Relaxed structures: Al2NP

Hydrostatic pressure was applied to Al2NP. The atoms and the lattice relaxed at each pressure.

Al2NP (P-6m2), unstable to distortion according to a learned potential, relaxed in PBE+D3(BJ) (GPAW):
{"group": "P-6m2", "cell": {"a": 3.659, "c": 5.516}, "sites": [["Al", "1c", "1/3", "2/3", 0], ["Al", "1f", "2/3", "1/3", 0.5], ["N", "1b", 0, 0, 0.5], ["P", "1e", "2/3", "1/3", 0]]}

Al2NP (P-6m2), at 2 GPa, relaxed in PBE+D3(BJ) (GPAW):
{"group": "P-6m2", "cell": {"a": 3.649, "c": 5.377}, "sites": [["Al", "1c", "1/3", "2/3", 0], ["Al", "1f", "2/3", "1/3", 0.5], ["N", "1b", 0, 0, 0.5], ["P", "1e", "2/3", "1/3", 0]]}

Al2NP (P-6m2), at 4 GPa, relaxed in PBE+D3(BJ) (GPAW):
{"group": "P-6m2", "cell": {"a": 3.64, "c": 5.267}, "sites": [["Al", "1c", "1/3", "2/3", 0], ["Al", "1f", "2/3", "1/3", 0.5], ["N", "1b", 0, 0, 0.5], ["P", "1e", "2/3", "1/3", 0]]}

Al2NP (P-6m2), at 6 GPa, relaxed in PBE+D3(BJ) (GPAW):
{"group": "P-6m2", "cell": {"a": 3.63, "c": 5.182}, "sites": [["Al", "1c", "1/3", "2/3", 0], ["Al", "1f", "2/3", "1/3", 0.5], ["N", "1b", 0, 0, 0.5], ["P", "1e", "2/3", "1/3", 0]]}
